SrAg2SnS3Se (P2)

This crystal was derived from SrAg2SnS3Se (P1) by rearranging the S and Se atoms into a pattern of space group P2.

How was it computed?
Structure relaxed by r2SCAN in the program VASP. Also run on that structure: G0W0@r2SCAN (VASP).

Computing times, on virtual CPUs of a shared Intel Xeon server
Method | k-points | One run
r2SCAN (VASP) | 4×4×3 | 3.4 min on 4 CPUs
HSE06 (VASP) | 2×2×2 | 3.3 min on 16 CPUs
MN15 (VASP) | 2×2×2 | 4.4 min on 16 CPUs
G0W0@r2SCAN (VASP) | 2×2×2 | 94 min on 16 CPUs
evGW0@r2SCAN (VASP) | 2×1×1 | 12 min on 16 CPUs
One run is the wall time to compute the 16-atom cell from scratch, at fixed geometry with those k-points, plus any analysis of its bands, orbitals and charges, which differs between methods.

The G0W0@r2SCAN gap is rough, as its basis and k-mesh aren't fully converged. The formation energy's elemental references include the S8 molecule. Optical values are for the mean permittivity over polarisations, from direct transitions, broadened by 0.1 eV or more, and lack excitons, local fields and phonons. They have a k-mesh of their own (6×6×4), which can leave them a few per cent off. For G0W0@r2SCAN they come from the transitions of r2SCAN, all moved by the difference between the direct gaps, which can jump by a few tenths of an eV where that gap changes its k-point or its bands. The onset of absorption is not the band gap. In tests on known crystals, it was typically 23% too low in PBEsol and 8% too low in r2SCAN.

What does the calculation predict?
Method | Band gap (eV) | Formation energy (eV/atom) | Volume per atom (Å³) | Onset of strong absorption (10 per μm), in eV
r2SCAN | 0.50 | −0.861 | 24.87 | 2.40
G0W0@r2SCAN | 1.11 | n/a | n/a | 2.91

In r2SCAN the valence edge is mainly Ag d and S p. The self-consistent evGW0@r2SCAN in the program VASP gives a band gap of 1.09 eV. MN15 typically makes a semiconductor's gap 1.1 eV too wide. The hybrid MN15 in the program VASP disagrees on the band gap, giving 2.55 eV. PBEsol in the program VASP disagrees on the band gap, giving 0.00 eV.

What is known of its stability?
At 0 K, the machine-learned potential SevenNet-0 finds no imaginary vibration at the zone centre.

Where are the atoms?
The crystal is monoclinic (P2). Its primitive cell in POSCAR format:
SrAg2SnS3Se
1.0
3.7561 -2.9536 5.0613
-4.1097 3.2922 4.9711
-4.861 -6.2204 -0.0225
S Se Sr Ag Sn
6 2 2 4 2
Direct
0.3091 0.1863 0.9923
0.8134 0.6878 0.4914
0.3091 0.8057 0.6336
0.8134 0.3042 0.1346
0.2178 0.3088 0.4875
0.2178 0.6832 0.1385
0.7168 0.792 0.9939
0.7168 0.2 0.632
0.0264 0.496 0.813
0.4999 0.996 0.313
0.0136 0.0014 0.0048
0.508 0.5102 0.4989
0.0136 0.9907 0.6211
0.508 0.4818 0.127
0.5088 0.996 0.813
0.0119 0.496 0.313